Relaxed structures: CrMo3O12

A uniaxial stress strained CrMo3O12 along [010]. Positive strain is tensile. Indices refer to the conventional cell of the ordered crystal (Pm). The atoms and the rest of the lattice relaxed, so that the only stress is the imposed one.

CrMo3O12 (Pm), -1% uniaxial strain along [010], relaxed in rVV10:
{"group": "Pm", "cell": {"a": 3.999, "b": 3.612, "c": 14.044, "beta": 90.05}, "sites": [["Cr", "1a", 0.6016, 0, 0.3988], ["Mo", "1a", 0.9199, 0, 0.8919], ["Mo", "1b", 0.0846, 0.5, 0.1106], ["Mo", "1b", 0.4093, 0.5, 0.5982], ["O", "1a", 0.483, 0, 0.9079], ["O", "1a", 0.4974, 0, 0.5561], ["O", "1a", 0.5384, 0, 0.2878], ["O", "1a", 0.9639, 0, 0.7723], ["O", "1a", 0.9964, 0, 0.0686], ["O", "1a", 0.9991, 0, 0.4119], ["O", "1b", 0.0078, 0.5, 0.935], ["O", "1b", 0.0394, 0.5, 0.2305], ["O", "1b", 0.4642, 0.5, 0.7181], ["O", "1b", 0.5005, 0.5, 0.4314], ["O", "1b", 0.5218, 0.5, 0.0955], ["O", "1b", 0.9728, 0.5, 0.5855]]}

CrMo3O12 (Pm), -0.5% uniaxial strain along [010], relaxed in rVV10:
{"group": "Pm", "cell": {"a": 3.995, "b": 3.631, "c": 13.979, "beta": 90.03}, "sites": [["Cr", "1a", 0.6017, 0, 0.3991], ["Mo", "1a", 0.9203, 0, 0.8922], ["Mo", "1b", 0.0843, 0.5, 0.1102], ["Mo", "1b", 0.4095, 0.5, 0.5979], ["O", "1a", 0.4827, 0, 0.9083], ["O", "1a", 0.496, 0, 0.5562], ["O", "1a", 0.5377, 0, 0.2876], ["O", "1a", 0.9642, 0, 0.772], ["O", "1a", 0.9977, 0, 0.0687], ["O", "1a", 0.9996, 0, 0.412], ["O", "1b", 0.0066, 0.5, 0.9348], ["O", "1b", 0.0389, 0.5, 0.2306], ["O", "1b", 0.4646, 0.5, 0.7184], ["O", "1b", 0.5017, 0.5, 0.4315], ["O", "1b", 0.522, 0.5, 0.095], ["O", "1b", 0.9726, 0.5, 0.5853]]}

CrMo3O12 (Pm), +0.5% uniaxial strain along [010], relaxed in rVV10:
{"group": "Pm", "cell": {"a": 3.988, "b": 3.667, "c": 13.856, "beta": 90.01}, "sites": [["Cr", "1a", 0.6017, 0, 0.3996], ["Mo", "1a", 0.921, 0, 0.8927], ["Mo", "1b", 0.0834, 0.5, 0.1094], ["Mo", "1b", 0.41, 0.5, 0.5975], ["O", "1a", 0.0001, 0, 0.069], ["O", "1a", 0.0003, 0, 0.4123], ["O", "1a", 0.4825, 0, 0.9089], ["O", "1a", 0.4933, 0, 0.5566], ["O", "1a", 0.5362, 0, 0.2872], ["O", "1a", 0.9652, 0, 0.7714], ["O", "1b", 0.0043, 0.5, 0.9344], ["O", "1b", 0.0377, 0.5, 0.2309], ["O", "1b", 0.4659, 0.5, 0.7191], ["O", "1b", 0.504, 0.5, 0.4317], ["O", "1b", 0.5221, 0.5, 0.0942], ["O", "1b", 0.9723, 0.5, 0.5851]]}

CrMo3O12 (Pm), +1% uniaxial strain along [010], relaxed in rVV10 (doubtful):
{"group": "Pm", "cell": {"a": 3.985, "b": 3.685, "c": 13.799, "beta": 90.01}, "sites": [["Cr", "1a", 0.6016, 0, 0.6001], ["Mo", "1a", 0.9215, 0, 0.107], ["Mo", "1b", 0.083, 0.5, 0.891], ["Mo", "1b", 0.4102, 0.5, 0.4027], ["O", "1a", 0.0005, 0, 0.5876], ["O", "1a", 0.0012, 0, 0.9309], ["O", "1a", 0.4826, 0, 0.0908], ["O", "1a", 0.492, 0, 0.4433], ["O", "1a", 0.5354, 0, 0.7129], ["O", "1a", 0.9658, 0, 0.2288], ["O", "1b", 0.0033, 0.5, 0.0659], ["O", "1b", 0.0371, 0.5, 0.7689], ["O", "1b", 0.4665, 0.5, 0.2807], ["O", "1b", 0.505, 0.5, 0.5682], ["O", "1b", 0.5221, 0.5, 0.9061], ["O", "1b", 0.9721, 0.5, 0.4151]]}

CrMo3O12 (Pm), +1% uniaxial strain along [010], other dimensions held, relaxed in rVV10:
{"group": "Pm", "cell": {"a": 3.992, "b": 3.685, "c": 13.918, "beta": 90.02}, "sites": [["Cr", "1a", 0.6016, 0, 0.4006], ["Mo", "1a", 0.9214, 0, 0.8936], ["Mo", "1b", 0.083, 0.5, 0.1084], ["Mo", "1b", 0.4103, 0.5, 0.5966], ["O", "1a", 0.0011, 0, 0.0687], ["O", "1a", 0.4832, 0, 0.9095], ["O", "1a", 0.4922, 0, 0.5563], ["O", "1a", 0.5349, 0, 0.2887], ["O", "1a", 0.9659, 0, 0.7729], ["O", "1a", 0.9999, 0, 0.4129], ["O", "1b", 0.0033, 0.5, 0.9345], ["O", "1b", 0.037, 0.5, 0.2294], ["O", "1b", 0.467, 0.5, 0.7177], ["O", "1b", 0.505, 0.5, 0.4323], ["O", "1b", 0.5214, 0.5, 0.0934], ["O", "1b", 0.9728, 0.5, 0.5845]]}
